Trigonal NiGe3S2Te2 from first principles

This crystal was derived from SnGe3S2Te2 (R-3m; itself made from GeTe by substitution) by replacing Sn by Ni.

Method
VASP relaxed the cell in r2SCAN, with PBE PAW potentials (S, Ni, Ge_d, Te), a 500 eV cutoff, Gaussian smearing of 0.1 eV. A copy was also relaxed with PBEsol (VASP) and the machine-learned potential MACE-MPA-0.

Computing times, on virtual CPUs of a shared Intel Xeon server
Method | k-points | One run
r2SCAN (VASP) | 11×11×11 | not given
PBEsol (VASP) | 11×11×11 | not given
MACE-MPA-0 | n/a | under 1 s on 1 CPU
PBEsol+DMFT (w2dynamics) | 10×10×10 | 12 min on 8 CPUs
One run is the wall time to compute the 8-atom cell from scratch, at fixed geometry with those k-points, plus any analysis of its bands, orbitals and charges, which differs between methods. DMFT's k-points and times are for primitive cells, which can have fewer atoms, and one run covers its bands and all the iterations of its loop.

A machine-learned potential finds that this structure, once disturbed, distorts and gains at least 55 meV per atom. The properties listed below are for a state with no moment on Ni. The formation energy's elemental references include the S8 molecule. The density of states is a broadened average over interpolated bands, and can be 20% or more from the value at the Fermi level itself.

Structure
data_NiGe3S2Te2
_symmetry_space_group_name_H-M 'R-3m'
_symmetry_Int_Tables_number 166
_cell_length_a 3.886
_cell_length_b 3.886
_cell_length_c 37.592
_cell_angle_alpha 90
_cell_angle_beta 90
_cell_angle_gamma 120
loop_
_atom_site_label
_atom_site_fract_x
_atom_site_fract_y
_atom_site_fract_z
S1 0 0 0.3641
Ge1 0 0 0.2654
Ge2 0 0 0.5
Ni1 0 0 0
Te1 0 0 0.1179

Stability
At 0 K, MACE-MPA-0 finds it unstable, with imaginary vibration at the zone centre (down to 70i cm⁻¹).

Properties
Formation energy (eV/atom): r2SCAN gives 0.017, PBEsol gives −0.082, MACE-MPA-0 gives −0.035
Volume per atom (Å³): r2SCAN gives 20.49, PBEsol gives 19.77, MACE-MPA-0 gives 21.45
Density of states at E_F (states/eV per atom): r2SCAN gives 0.54, PBEsol gives 0.50

It has no band gap in r2SCAN. Dynamical mean-field theory (PBEsol+DMFT in w2dynamics; U = 8.5 eV and J = 0.93 eV on Ni d; a static U of 3 eV on S p and 2 eV on Te p) describes the paramagnet at 600 K. Such results depend on U and J, and some true Mott insulators stay metals. The paramagnet is a Fermi liquid. It has a mass enhancement of 1.9 and no large unscreened d moment.